Computed properties of BaFePtO6 (P-31c)

This crystal was built from BaRuPtO6 (P312) by rearranging the Ru and Pt atoms into a pattern of space group P-31c, then replacing Ru by Fe.

We optimised the atoms and lattice with plane-wave r2SCAN in VASP, keeping the symmetry. For comparison we relaxed it with PBEsol (VASP) and the machine-learned potential MACE-MPA-0.

Computing times, on virtual CPUs of a shared AMD EPYC server
Method | k-points | One run
r2SCAN (VASP) | 7×7×3 | not given
PBEsol (VASP) | 7×7×3 | not given
HSE06 (VASP) | 4×4×2 | not given
MACE-MPA-0 | n/a | under 1 s on 1 CPU
PBEsol+DMFT (w2dynamics) | 8×8×4 | 10 min on 8 CPUs
One run is the wall time to compute the 18-atom cell from scratch, at fixed geometry with those k-points, plus any analysis of its bands, orbitals and charges, which differs between methods. DMFT's k-points and times are for primitive cells, which can have fewer atoms, and one run covers its bands and all the iterations of its loop.

r2SCAN tends to overstate a metal's moments. r2SCAN often misses the gap of magnetic compounds like this one. The density of states is a broadened average over interpolated bands, and can be 20% or more from the value at the Fermi level itself. Bulk BaFePtO6 was computed with parallel spins. At its relaxed geometry under PBEsol, one antiparallel start ends about 20 meV per magnetic atom higher, and no other order was tried. That test may not hold for r2SCAN, which finds much larger moments.

Property | r2SCAN | PBEsol | MACE-MPA-0
Formation energy (eV/atom) | −1.432 | −1.387 | n/a
Spin moment per atom (μB) | 0.23 | 0.24 | n/a
Volume per atom (Å³) | 14.37 | 14.06 | 15.44
Bulk modulus (GPa) | n/a | n/a | 72
Density of states within 0.4 eV of E_F (states/eV per atom) | 0.42 | 0.50 | n/a

It has no band gap in r2SCAN, and the states at the Fermi level are mainly O p and Pt d. Dynamical mean-field theory (PBEsol+DMFT in w2dynamics; U = 7.2 eV and J = 0.82 eV on Fe d; a static U of 8 eV on O p) describes the paramagnet at 600 K. Such results depend on U and J, and some true Mott insulators stay metals. The paramagnet is a metal whose carriers scatter off the localised d electrons of Fe, so no mass enhancement is given. It has unscreened d moments of up to 2.6 μB.

At 0 K, MACE-MPA-0 finds no imaginary vibration in a supercell of 72 atoms.

The crystal is trigonal, P-31c (No. 163), with a = 5.111 Å, c = 11.431 Å. Its sites are O 12i (0.3904, 0.0178, 0.1579); Fe 2d (2/3, 1/3, 1/4); Pt 2c (1/3, 2/3, 1/4); Ba 2b (0, 0, 0).